Ta2SnPbS4 (P-3m1)

Ta2SnPbS4 was derived from TaSnS2 (P63/mmc) by making a 1 + 1 superlattice of Sn and Pb (0001) planes.

Method
PBEsol: plane-wave DFT (GPAW), gave the structure
PET-MAD-S 1.6: machine-learned potential, relaxed for itself

Computing times, on virtual CPUs of a shared server
Method | k-points | One run
PBEsol (GPAW) | 14×14×2 | 91 s on 4 CPUs
rSCAN (VASP) | 14×14×2 | not given
PET-MAD-S 1.6 | n/a | under 1 s on 1 CPU
One run is the wall time to compute the 8-atom cell from scratch, at fixed geometry with those k-points, plus any analysis of its bands, orbitals and charges, which differs between methods.

The density of states is a broadened average over interpolated bands, and can be 20% or more from the value at the Fermi level itself. The formation energy's elemental references include the S8 molecule.

Structure
The crystal is trigonal (P-3m1). Its primitive cell in extended XYZ format, in Å:
8
Lattice="3.3047 0 0 -1.6524 2.862 0 0 0 17.5842" pbc="T T T"
S 0 0 6.002
S 0 0 14.688
S 0 0 2.896
S 0 0 11.583
Pb 0 0 0
Sn 0 0 8.792
Ta 0 1.908 13.136
Ta 1.652 0.954 4.448

Properties
Property | PBEsol | PET-MAD-S 1.6
Formation energy (eV/atom) | −0.953 | −1.005
Volume per atom (Å³) | 20.79 | 21.58
Bulk modulus (GPa) | n/a | 68
Density of states within 0.4 eV of E_F (states/eV per atom) | 0.30 | n/a

It has no band gap in PBEsol.

Stability
At 0 K, PET-MAD-S 1.6 finds no imaginary vibration in a supercell of 32 atoms.